Computed properties of YW4Cu3O12 (Im-3)

This crystal was derived from YCr4Cu3O12 (Im-3) by replacing Cr by W.

Method
We optimised the atoms and lattice with plane-wave r2SCAN in our DFT code, keeping the symmetry. We then ran the hybrid HSE06 (VASP) on the result.

Computing times, on virtual CPUs of a shared AMD EPYC server
Method | k-points | One run
r2SCAN (our DFT code) | 7×7×7 | 83 s on 1 CPU
rMS-RPBEl (VASP) | 7×7×7 | not given
r2SCAN+rVV10 (our DFT code) | 7×7×7 | 65 s on 1 CPU
HSE06 (VASP) | 6×6×6 | not given
One run is the wall time to compute the 20-atom cell from scratch, at fixed geometry with those k-points, plus any analysis of its bands, orbitals and charges, which differs between methods. HSE06 (VASP) takes its exact exchange from every second k-point along each axis.

HSE06 tends to make a metal's bands too wide and its moments too large, so a GGA is often nearer to measurement. The density of states is a broadened average over interpolated bands, and can be 20% or more from the value at the Fermi level itself.

Structure
The crystal is cubic (Im-3). Its primitive cell in extended XYZ format, in Å:
20
Lattice="-3.7877 3.7877 3.7877 3.7877 -3.7877 3.7877 3.7877 3.7877 -3.7877" pbc="T T T"
O 5.373 1.401 0
O -1.585 2.387 3.788
O 1.585 2.387 3.788
O 2.203 1.401 0
O 2.387 3.788 -1.585
O 1.401 0 5.373
O 1.401 0 2.203
O 2.387 3.788 1.585
O 0 2.203 1.401
O 3.788 1.585 2.387
O 3.788 -1.585 2.387
O 0 5.373 1.401
W -1.894 1.894 1.894
W 1.894 1.894 1.894
W 1.894 -1.894 1.894
W 1.894 1.894 -1.894
Cu 0 0 3.788
Cu 0 3.788 0
Cu 3.788 0 0
Y 0 0 0

Properties
Formation energy (eV/atom): r2SCAN gives −1.812
Volume per atom (Å³): r2SCAN gives 10.87
Bulk modulus (GPa): r2SCAN gives 222
Density of states within 0.4 eV of E_F (states/eV per atom): r2SCAN gives 0.44, HSE06 gives 0.27

It has no band gap in r2SCAN, and the states at the Fermi level are mainly W d and O p. It has none in HSE06 either. The machine-learned potential SevenNet-l3i5 disagrees on the volume per atom, giving 11.66 Å³. The hybrid HISS in our DFT code has no result, as its electronic state failed the program's own checks. The hybrid HSE06 in our DFT code has no result, as its electronic state failed the program's own checks.

Stability
At 0 K, PBEsol in our DFT code finds no imaginary vibration at the zone centre, though the machine-learned potential SevenNet-l3i5 finds it unstable, with imaginary vibration at the zone centre (down to 124i cm⁻¹).